Relaxed structures: AgCu8In3

In AgCu8In3, every Cu atom was replaced by Ni or Au. Each began in the structure of AgCu8In3, and the atoms and the lattice relaxed within its symmetry.

AgCu8In3 (R3m), relaxed in PBEsol (Quantum ESPRESSO):
{"group": "R3m", "cell": {"a": 4.902, "c": 24.355}, "sites": [["Ag", "3a", 0, 0, 0.3142], ["Cu", "3a", 0, 0, 0], ["Cu", "3a", 0, 0, 0.4998], ["Cu", "9b", 0.1667, 0.3334, 0.0829], ["Cu", "9b", 0.1671, 0.3342, 0.5836], ["In", "3a", 0, 0, 0.1938], ["In", "3a", 0, 0, 0.6831], ["In", "3a", 0, 0, 0.8099]]}

AgNi8In3 (R3m), relaxed in PBEsol (Quantum ESPRESSO):
{"group": "R3m", "cell": {"a": 4.812, "c": 23.593}, "sites": [["Ag", "3a", 0, 0, 0.3146], ["In", "3a", 0, 0, 0.1928], ["In", "3a", 0, 0, 0.6829], ["In", "3a", 0, 0, 0.8106], ["Ni", "3a", 0, 0, 0], ["Ni", "3a", 0, 0, 0.4998], ["Ni", "9b", 0.0014, 0.5007, 0.7504], ["Ni", "9b", 0.1677, 0.3354, 0.5828]]}

AgAu8In3 (R3m), unstable to distortion according to a learned potential, relaxed in PBEsol (Quantum ESPRESSO):
{"group": "R3m", "cell": {"a": 5.459, "c": 27.089}, "sites": [["Ag", "3a", 0, 0, 0.6827], ["Au", "3a", 0, 0, 0.0002], ["Au", "3a", 0, 0, 0.5006], ["Au", "9b", 0.0004, 0.5002, 0.2509], ["Au", "9b", 0.0006, 0.5003, 0.75], ["In", "3a", 0, 0, 0.1951], ["In", "3a", 0, 0, 0.3204], ["In", "3a", 0, 0, 0.798]]}

AgNi8In3 (R3m), held on the lattice of AgCu8In3, spin-polarized, relaxed in r2SCAN (VASP):
{"group": "R3m", "cell": {"a": 4.939, "c": 24.567}, "sites": [["Ag", "3a", 0, 0, 0.3157], ["In", "3a", 0, 0, 0.1953], ["In", "3a", 0, 0, 0.6815], ["In", "3a", 0, 0, 0.8094], ["Ni", "3a", 0, 0, 0.4995], ["Ni", "3a", 0, 0, 0.9999], ["Ni", "9b", 0.0021, 0.5011, 0.7506], ["Ni", "9b", 0.168, 0.3359, 0.5824]]}

AgNi8In3 (R3m), held on the lattice of AgCu8In3, spin-polarized, relaxed in PBEsol (Quantum ESPRESSO):
{"group": "R3m", "cell": {"a": 4.902, "c": 24.357}, "sites": [["Ag", "3a", 0, 0, 0.6845], ["In", "3a", 0, 0, 0.1904], ["In", "3a", 0, 0, 0.3184], ["In", "3a", 0, 0, 0.805], ["Ni", "3a", 0, 0, 0.5004], ["Ni", "3a", 0, 0, 0], ["Ni", "9b", 0.0022, 0.5011, 0.7507], ["Ni", "9b", 0.1675, 0.3349, 0.583]]}
